Computed properties of MoCoSi (P4/nmm)

MoCoSi was built from NbCoSi (Pnma) by replacing Nb by Mo, then relaxing it anew from a structure of space group P4/nmm.

How was it computed?
We optimised the atoms and lattice with plane-wave r2SCAN in our DFT code, keeping the symmetry. We then ran PBEsol+SOC (VASP) on the result. For comparison we relaxed it with the hybrid HSE06 (our DFT code) and PBEsol (our DFT code).

Computing times, on virtual CPUs of a shared AMD EPYC server
Method | k-points | One run
r2SCAN (our DFT code) | 12×12×7 | 51 s on 1 CPU
PBEsol (our DFT code) | 12×12×7 | 28 s on 1 CPU
PBEsol+SOC (VASP) | 12×12×7 | not given
revTPSS (VASP) | 12×12×7 | not given
r2SCAN-L (VASP) | 12×12×7 | not given
HSE06 (our DFT code) | 11×11×7 | 35 s on 8 CPUs
One run is the wall time to compute the 6-atom cell from scratch, at fixed geometry with those k-points, plus any analysis of its bands, orbitals and charges, which differs between methods.

The properties listed below are for a state with no moment on Co. HSE06 tends to make a metal's bands too wide and its moments too large, so a GGA is often nearer to measurement. The density of states is a broadened average over interpolated bands, and can be 20% or more from the value at the Fermi level itself.

Where are the atoms?
The crystal is tetragonal (P4/nmm). Its primitive cell in POSCAR format:
MoCoSi
1.0
3.4912 0 0
0 3.4912 0
0 0 6.1651
Si Co Mo
2 2 2
Direct
0.5 0 0.7731
0 0.5 0.2269
0 0 0
0.5 0.5 0
0.5 0 0.3576
0 0.5 0.6424

What does the calculation predict?
Property | r2SCAN | HSE06 | PBEsol | PBEsol+SOC
Formation energy (eV/atom) | −0.346 | −0.239 | −0.469 | n/a
Volume per atom (Å³) | 12.52 | 12.33 | 12.42 | n/a
Bulk modulus (GPa) | 255 | 267 | 256 | n/a
Density of states at E_F (states/eV per atom) | 0.52 | 0.29 | 0.68 | 0.66
Shear modulus (GPa) | 134 | 148 | 124 | n/a
Debye temperature from elasticity (K) | 581 | 609 | 558 | n/a
Highest phonon at Γ (cm⁻¹) | n/a | 464 | 447 | n/a

It has no band gap in r2SCAN, and the states at the Fermi level are mainly Mo d and Co d. It has none in HSE06 either.

What is known of its stability?
At 0 K, PBEsol finds no imaginary vibration at the zone centre. In r2SCAN another structure, of space group Pnma, lies 68 meV/atom lower.